Relaxed structures: Cu2CdTiSe4

The Ti and Cd atoms of Cu2CdTiSe4 were arranged in different patterns on the sites that they share. All patterns used one cell of 16 atoms with 4 of these sites, and the atoms and the lattice relaxed.

Cu2CdTiSe4 (Fmm2), relaxed in r2SCAN (VASP):
{"group": "Fmm2", "cell": {"a": 8.157, "b": 8.165, "c": 11.21}, "sites": [["Cd", "4a", 0, 0, 0], ["Cu", "8b", 0.25, 0.25, 0.2498], ["Se", "8c", 0, 0.232, 0.3659], ["Se", "8d", 0.232, 0, 0.6344], ["Ti", "4a", 0, 0, 0.5]]}

Cu2CdTiSe4 (Fmm2), relaxed in PBEsol (VASP):
{"group": "Fmm2", "cell": {"a": 8.074, "b": 8.075, "c": 11.159}, "sites": [["Cd", "4a", 0, 0, 0], ["Cu", "8b", 0.25, 0.25, 0.25], ["Se", "8c", 0, 0.2325, 0.3647], ["Se", "8d", 0.2324, 0, 0.6353], ["Ti", "4a", 0, 0, 0.5]]}

Cu2CdTiSe4 (Pmm2), relaxed in r2SCAN (VASP):
{"group": "Pmm2", "cell": {"a": 4.095, "b": 8.116, "c": 5.646}, "sites": [["Cd", "1b", 0, 0.5, 0.9826], ["Cu", "2h", 0.5, 0.2421, 0.5002], ["Se", "1c", 0.5, 0, 0.7619], ["Se", "1d", 0.5, 0.5, 0.7019], ["Se", "2g", 0, 0.2326, 0.27], ["Ti", "1a", 0, 0, 0.0132]]}

Cu2CdTiSe4 (Pmm2), relaxed in PBEsol (VASP):
{"group": "Pmm2", "cell": {"a": 4.063, "b": 8.03, "c": 5.605}, "sites": [["Cd", "1b", 0, 0.5, 0.9828], ["Cu", "2h", 0.5, 0.2407, 0.5001], ["Se", "1c", 0.5, 0, 0.7601], ["Se", "1d", 0.5, 0.5, 0.7006], ["Se", "2g", 0, 0.2335, 0.272], ["Ti", "1a", 0, 0, 0.0123]]}

Cu2CdTiSe4 (Amm2), relaxed in r2SCAN (VASP):
{"group": "Amm2", "cell": {"a": 4.097, "b": 8.053, "c": 11.403}, "sites": [["Cd", "2a", 0, 0, 0.996], ["Cu", "4e", 0.5, 0.2463, 0.7505], ["Se", "2b", 0.5, 0, 0.3721], ["Se", "2b", 0.5, 0, 0.8625], ["Se", "4d", 0, 0.2316, 0.6333], ["Ti", "2a", 0, 0, 0.5017]]}

Cu2CdTiSe4 (Amm2), relaxed in PBEsol (VASP):
{"group": "Amm2", "cell": {"a": 4.064, "b": 7.955, "c": 11.325}, "sites": [["Cd", "2a", 0, 0, 0.997], ["Cu", "4e", 0.5, 0.2472, 0.7499], ["Se", "2b", 0.5, 0, 0.3707], ["Se", "2b", 0.5, 0, 0.8622], ["Se", "4d", 0, 0.2316, 0.6349], ["Ti", "2a", 0, 0, 0.5004]]}
